Relaxed structures: BaSrTi2O6

One point defect at a time was put into BaSrTi2O6: O vacancy (site 4 of 4); Ti vacancy (site 1 of 2); O interstitial. The perfect cell has 30 atoms. Its lattice was held, and the atoms relaxed.

A neutral Ti vacancy (site 1 of 2) in BaSrTi2O6 (Cm), 30-atom cell, spin-polarized, relaxed in PBEsol:
29
Lattice="-3.9474 3.941 -0.0001 0.0126 -0.0126 -7.8743 -7.8758 -3.9411 0" pbc="T T T"
O -5.934 -1.971 -7.843
O -5.914 1.996 -7.843
O -1.988 1.985 -7.638
O -3.953 -1.957 -5.912
O -5.925 0.015 -5.912
O -7.874 -1.953 -5.763
Ti -5.9 -1.934 -5.844
O -9.866 0.035 -5.76
O -1.988 -0.005 -5.763
Ti -5.952 1.962 -5.844
O -3.979 1.984 -5.76
Ti -1.988 1.985 -5.828
O -5.816 -1.841 -3.957
O -6.044 1.878 -3.957
O -1.987 1.984 -3.92
Sr -7.983 -0.065 -3.848
Sr -0.016 0.016 -3.805
Sr -3.877 0.101 -3.848
O -7.769 -1.932 -2.076
O -2.009 -0.111 -2.076
O -9.856 0.154 -2.073
O -4.098 1.974 -2.073
Ti -5.929 -1.949 -1.98
O -3.96 -1.946 -1.973
O -5.936 0.022 -1.973
Ti -5.936 1.991 -1.98
Ba -0.026 0.026 -0.082
Ba -7.984 -0.053 -0.035
Ba -3.888 0.102 -0.035

A neutral O interstitial in BaSrTi2O6 (Cm), 30-atom cell, relaxed in PBEsol:
31
Lattice="-3.9474 3.941 -0.0001 0.0126 -0.0126 -7.8743 -7.8758 -3.9411 0" pbc="T T T"
O -1.985 0.172 -6.325
O -5.929 0.013 -5.96
O -9.896 0.06 -5.953
Ti -5.873 1.941 -5.969
O -7.919 -1.904 -5.893
Ti -5.864 -1.888 -5.922
O -3.967 -1.932 -5.939
Ti -9.814 -1.783 -5.878
O -3.986 2.007 -5.929
O -1.982 -0.356 -4.992
O -5.923 -1.94 -4.01
O -9.9 -1.839 -4.029
Sr -7.727 -3.849 -3.917
Sr -7.881 0.033 -3.941
Sr -4.087 0.037 -3.887
O -5.983 1.619 -3.903
O -2.009 -0.002 -2.15
O -7.916 -1.991 -2.119
O -3.986 -1.95 -2.066
O -9.856 0.007 -2.092
Ti -5.914 2.033 -2.097
O -3.98 1.983 -2.102
Ti -9.835 -1.922 -2.027
Ti -5.895 -1.91 -2.012
O -5.967 -0.052 -1.985
Ba -7.856 -3.898 -0.106
O -5.955 -1.974 -0.056
O -9.873 -1.904 -0.128
Ba -7.89 0.048 -0.071
Ba -3.986 0.045 -0.11
O -5.944 1.95 -0.076
